Relaxed structures: La2O3

In La2O3, one O atom in 18 (4-fold site) was replaced by N, P or As. All runs used one cell of 30 atoms, in which the atoms and the lattice relaxed.

N substituting for O (4-fold site) in La2O3 (P-3m1), 1 in 18, spin-polarized, relaxed in PBE:
{"group": "P31m", "cell": {"a": 6.839, "c": 12.362}, "sites": [["La", "1a", 0, 0, 0.3764], ["La", "1a", 0, 0, 0.8774], ["La", "2b", "1/3", "2/3", 0.3775], ["La", "2b", "1/3", "2/3", 0.8763], ["La", "3c", 0, 0.6608, 0.1235], ["La", "3c", 0, 0.6673, 0.6242], ["N", "1a", 0, 0, 0.1698], ["O", "1a", 0, 0, 0.6772], ["O", "2b", "1/3", "2/3", 0.1792], ["O", "2b", "1/3", "2/3", 0.6775], ["O", "3c", 0, 0.3345, 0.5003], ["O", "3c", 0, 0.3495, 0.9988], ["O", "3c", 0, 0.6666, 0.3231], ["O", "3c", 0, 0.671, 0.8229]]}

P substituting for O (4-fold site) in La2O3 (P-3m1), 1 in 18, spin-polarized, relaxed in PBE:
{"group": "P31m", "cell": {"a": 6.967, "c": 12.447}, "sites": [["La", "1a", 0, 0, 0.3849], ["La", "1a", 0, 0, 0.877], ["La", "2b", "1/3", "2/3", 0.3858], ["La", "2b", "1/3", "2/3", 0.869], ["La", "3c", 0, 0.6118, 0.126], ["La", "3c", 0, 0.6733, 0.6253], ["O", "1a", 0, 0, 0.6772], ["O", "2b", "1/3", "2/3", 0.1882], ["O", "2b", "1/3", "2/3", 0.6734], ["O", "3c", 0, 0.3189, 0.5032], ["O", "3c", 0, 0.3804, 0.9896], ["O", "3c", 0, 0.6583, 0.3309], ["O", "3c", 0, 0.6775, 0.8188], ["P", "1a", 0, 0, 0.1466]]}

As substituting for O (4-fold site) in La2O3 (P-3m1), 1 in 18, spin-polarized, relaxed in PBE:
{"group": "P31m", "cell": {"a": 6.986, "c": 12.521}, "sites": [["As", "1a", 0, 0, 0.1432], ["La", "1a", 0, 0, 0.3874], ["La", "1a", 0, 0, 0.8736], ["La", "2b", "1/3", "2/3", 0.3877], ["La", "2b", "1/3", "2/3", 0.8676], ["La", "3c", 0, 0.6016, 0.1276], ["La", "3c", 0, 0.6736, 0.6252], ["O", "1a", 0, 0, 0.6768], ["O", "2b", "1/3", "2/3", 0.191], ["O", "2b", "1/3", "2/3", 0.6725], ["O", "3c", 0, 0.3157, 0.5038], ["O", "3c", 0, 0.3859, 0.9871], ["O", "3c", 0, 0.6567, 0.3333], ["O", "3c", 0, 0.6781, 0.8169]]}
